Crystal record: Cs3MgBr5 (I4/mcm)

This crystal was modelled from Cs3ZnBr5 (I4/mcm) by replacing Zn by Mg.

How was it computed?
VASP relaxed the cell in r2SCAN, with PBE PAW potentials (Mg, Br, Cs_sv), a 500 eV cutoff, Gaussian smearing of 0.02 eV. That geometry also served for the hybrid HSE06 (VASP). A copy was also relaxed with PBEsol (GPAW).

Computing times, on virtual CPUs of a shared Intel Xeon server
Method | k-points | One run
r2SCAN (VASP) | 3×3×3 | not given
r2SCAN (GPAW) | 3×3×3 | 42 min on 8 CPUs
PBEsol (GPAW) | 3×3×3 | 5.5 min on 4 CPUs
TPSS (Quantum ESPRESSO) | 3×3×3 | not given
HSE06 (VASP) | 2×2×2 | not given
One run is the wall time to compute the 18-atom cell from scratch, at fixed geometry with those k-points, plus any analysis of its bands, orbitals and charges, which differs between methods.

The formation energy's elemental references include the Br2 molecule.

Where are the atoms?
The crystal is tetragonal (I4/mcm). Its primitive cell in POSCAR format:
Cs3MgBr5
1.0
-4.8272 4.8272 7.8151
4.8272 -4.8272 7.8151
4.8272 4.8272 -7.8151
Mg Br Cs
2 10 6
Direct
0.75 0.25 0.5
0.25 0.75 0.5
0 0 0
0.5 0.5 0
0.2002 0.9906 0.5
0.4906 0.7002 0.5
0.7002 0.2002 0.2096
0.9906 0.4906 0.7904
0.7998 0.0094 0.5
0.5094 0.2998 0.5
0.2998 0.7998 0.7904
0.0094 0.5094 0.2096
0.1602 0.3398 0.5
0.8398 0.6602 0.5
0.6602 0.1602 0.8204
0.3398 0.8398 0.1796
0.75 0.75 0
0.25 0.25 0

What does the calculation predict?
Property | Method and value
Band gap (eV) | r2SCAN gives 4.57, HSE06 gives 5.09, PBEsol gives 3.84
Formation energy (eV/atom) | r2SCAN gives −2.066, PBEsol gives −1.851
Volume per atom (Å³) | r2SCAN gives 40.47, PBEsol gives 38.79
Harmonic-mean electron mass (m_e) | r2SCAN gives 0.361, PBEsol gives 0.339

In r2SCAN the gap is nearly direct; the valence edge is mainly Br p; the conduction edge is mainly Br s and Cs s.

What is known of its stability?
At 0 K, the machine-learned potential SevenNet-0 finds a vibration that is very soft or unstable.